Relaxed structures: CdHgSeTe

In CdHgSeTe, every Cd atom was replaced by Mg or Zn. Each began in the structure of CdHgSeTe, and the atoms and the lattice relaxed within its symmetry.

CdHgSeTe (R3m), relaxed in PBEsol (VASP):
{"group": "R3m", "cell": {"a": 4.467, "c": 21.827}, "sites": [["Cd", "3a", 0, 0, 0.9946], ["Hg", "3a", 0, 0, 0.5048], ["Se", "3a", 0, 0, 0.6267], ["Te", "3a", 0, 0, 0.1239]]}

MgHgSeTe (R3m), relaxed in PBEsol (VASP):
{"group": "R3m", "cell": {"a": 4.436, "c": 21.454}, "sites": [["Hg", "3a", 0, 0, 0.4944], ["Mg", "3a", 0, 0, 0.0085], ["Se", "3a", 0, 0, 0.3697], ["Te", "3a", 0, 0, 0.8774]]}

ZnHgSeTe (R3m), held on the lattice of CdHgSeTe, relaxed in PBEsol (VASP):
{"group": "R3m", "cell": {"a": 4.467, "c": 21.828}, "sites": [["Hg", "3a", 0, 0, 0.4943], ["Se", "3a", 0, 0, 0.3702], ["Te", "3a", 0, 0, 0.881], ["Zn", "3a", 0, 0, 0.0046]]}
